Relaxed structures: ZnN2H4Te

In ZnN2H4Te, every Te atom was replaced by S or Se. Each began in the structure of ZnN2H4Te, and the atoms and the lattice relaxed within its symmetry.

ZnN2H4Te (P21), relaxed in PBEsol:
{"group": "P2_1", "cell": {"a": 4.129, "b": 6.836, "c": 7.378, "beta": 99.81}, "sites": [["H", "2a", 0.1028, 0.8528, 0.8665], ["H", "2a", 0.1851, 0.1857, 0.2105], ["H", "2a", 0.2594, 0.3886, 0.9399], ["H", "2a", 0.3819, 0.556, 0.0992], ["N", "2a", 0.1445, 0.3342, 0.1911], ["N", "2a", 0.3662, 0.4069, 0.0765], ["Te", "2a", 0.2184, 0.8319, 0.3672], ["Zn", "2a", 0.2246, 0.4586, 0.4508]]}

ZnN2H4Se (P21), held on the lattice of ZnN2H4Te, relaxed in PBEsol:
{"group": "P2_1", "cell": {"a": 4.129, "b": 6.837, "c": 7.377, "beta": 99.79}, "sites": [["H", "2a", 0.1193, 0.8533, 0.8475], ["H", "2a", 0.1773, 0.1901, 0.2254], ["H", "2a", 0.2188, 0.3842, 0.9433], ["H", "2a", 0.3508, 0.5572, 0.0962], ["N", "2a", 0.131, 0.3373, 0.2026], ["N", "2a", 0.3352, 0.408, 0.0771], ["Se", "2a", 0.2234, 0.8216, 0.396], ["Zn", "2a", 0.2342, 0.4629, 0.4652]]}
